Relaxed structures: Ir5CoAl6

Films of Ir5CoAl6 with (010) faces were cut to different thicknesses. Each has the bulk's composition, and bare surfaces. Indices refer to the conventional cell of the ordered crystal (Cmmm). On the cubic axes of the simpler crystal in which Co and Ir aren't told apart, (010) is of the type {110}. The in-plane lattice was held at the bulk's, and all atoms relaxed.

The (010) surface of Ir5CoAl6 (Cmmm), 6.4 Å film, spin-polarized, relaxed in PBE:
12
Lattice="5.971 0 0 0 4.2406 0 0 0 17.2533" pbc="T T F"
Al 1.482 2.12 6.446
Al 4.489 2.12 6.446
Ir 0 0 6.603
Ir 2.986 0 6.595
Al 1.464 0 8.627
Al 4.507 0 8.627
Co 0 2.12 8.627
Ir 2.986 2.12 8.627
Ir 0 0 10.65
Ir 2.986 0 10.658
Al 1.482 2.12 10.807
Al 4.489 2.12 10.807

The (010) surface of Ir5CoAl6 (Cmmm), 12.7 Å film, spin-polarized, relaxed in PBE:
24
Lattice="5.971 0 0 0 4.2406 0 0 0 23.6162" pbc="T T F"
Al 1.479 2.12 6.417
Al 4.492 2.12 6.417
Ir 0 0 6.61
Ir 2.986 0 6.609
Al 1.455 0 8.608
Al 4.516 0 8.608
Co 0 2.12 8.691
Ir 2.986 2.12 8.678
Ir 0 0 10.739
Al 1.472 2.12 10.71
Al 4.499 2.12 10.71
Ir 2.986 0 10.762
Al 1.472 0 12.906
Al 4.499 0 12.906
Ir 0 2.12 12.877
Ir 2.986 2.12 12.855
Co 0 0 14.925
Ir 2.986 0 14.938
Al 1.455 2.12 15.008
Al 4.516 2.12 15.008
Ir 0 2.12 17.006
Ir 2.986 2.12 17.007
Al 1.479 0 17.2
Al 4.492 0 17.2

The (010) surface of Ir5CoAl6 (Cmmm), 19.1 Å film, spin-polarized, relaxed in PBE:
36
Lattice="5.971 0 0 0 4.2406 0 0 0 29.9791" pbc="T T F"
Al 1.479 2.12 6.41
Al 4.492 2.12 6.41
Ir 0 0 6.611
Ir 2.986 0 6.615
Al 1.453 0 8.609
Al 4.518 0 8.609
Co 0 2.12 8.695
Ir 2.986 2.12 8.684
Al 1.47 2.12 10.702
Al 4.501 2.12 10.702
Ir 0 0 10.753
Ir 2.986 0 10.782
Al 1.471 0 12.902
Al 4.5 0 12.902
Ir 0 2.12 12.891
Ir 2.986 2.12 12.882
Co 0 0 14.99
Ir 2.986 0 14.99
Al 1.451 2.12 14.99
Al 4.52 2.12 14.99
Al 1.471 0 17.077
Al 4.5 0 17.077
Ir 0 2.12 17.088
Ir 2.986 2.12 17.097
Ir 0 0 19.226
Ir 2.986 0 19.197
Al 1.47 2.12 19.277
Al 4.501 2.12 19.277
Co 0 2.12 21.284
Ir 2.986 2.12 21.295
Al 1.453 0 21.37
Al 4.518 0 21.37
Ir 0 0 23.368
Ir 2.986 0 23.364
Al 1.479 2.12 23.569
Al 4.492 2.12 23.569
